Relaxed structures: Li4AgCl5

In Li4AgCl5, one Li atom in 12 (site 2 of 2) was replaced by Mg or Hg. All runs used one cell of 30 atoms, in which the atoms and the lattice relaxed.

Hg substituting for Li (site 2 of 2) in Li4AgCl5 (R-3m), 1 in 12, spin-polarized, relaxed in PBE (GPAW):
30
Lattice="-5.6517 -3.2627 -0.0002 -5.652 3.2632 -0.0003 1.8835 -1.0875 -15.3219" pbc="T T T"
Ag -1.568 -1.27 -15.3
Ag -5.653 -0.719 -15.3
Ag -4.088 1.993 -15.3
Cl -5.653 -2.651 -13.606
Cl -8.066 -0.305 -13.606
Cl -3.239 -0.305 -13.605
Hg -5.653 1.088 -12.794
Li -3.768 -2.175 -11.975
Li -1.884 1.088 -11.975
Cl -9.402 -1.078 -10.521
Cl -5.651 -1.107 -10.521
Cl -1.899 -1.079 -10.521
Li -7.508 0.017 -9.102
Li -3.794 0.015 -9.101
Li 0 -0.032 -9.101
Cl -3.767 -2.175 -7.604
Cl -5.651 1.087 -7.61
Cl -1.883 1.087 -7.604
Li -9.409 -1.081 -6.187
Li -5.651 -1.1 -6.186
Li -1.894 -1.082 -6.16
Cl -7.535 0.007 -4.688
Cl -3.763 -0.003 -4.687
Cl -0.005 -0.004 -4.688
Li -3.923 -2.263 -3.234
Li -7.537 -1.997 -3.235
Li -5.5 1 -3.238
Cl -1.885 -1.087 -1.884
Cl -5.653 -1.087 -1.742
Cl -3.769 2.176 -1.742

Hg substituting for Li (site 2 of 2) in Li4AgCl5 (R-3m), 1 in 12, spin-polarized, relaxed in revPBE (SIESTA):
30
Lattice="-5.7198 -3.3029 -0.0014 -5.7192 3.302 -0.0028 1.9008 -1.0974 -15.5046" pbc="T T T"
Ag -1.539 -1.313 -15.438
Ag -5.723 -0.663 -15.442
Ag -4.194 1.985 -15.442
Cl -5.725 -2.705 -13.771
Cl -8.147 -0.295 -13.773
Cl -3.304 -0.294 -13.765
Hg -5.726 1.104 -12.925
Li -7.631 -2.199 -12.147
Li -3.818 -2.2 -12.146
Cl -5.722 -1.087 -10.702
Cl -1.899 -1.105 -10.702
Cl -3.826 2.197 -10.702
Li -7.608 0.012 -9.217
Li -3.83 0.01 -9.215
Li -0.002 -0.022 -9.214
Cl -3.813 -2.199 -7.737
Cl -5.725 1.103 -7.722
Cl -1.909 1.1 -7.737
Li -5.718 -1.099 -6.24
Li -1.911 -1.098 -6.226
Li -3.814 2.199 -6.24
Cl -5.719 -3.295 -4.756
Cl -7.632 -0.006 -4.758
Cl -3.822 0.005 -4.757
Li -3.953 -2.292 -3.232
Li -7.618 -2.036 -3.234
Li -5.581 1.02 -3.225
Cl -1.91 -1.099 -1.976
Cl -5.723 -1.098 -1.724
Cl -3.817 2.203 -1.724
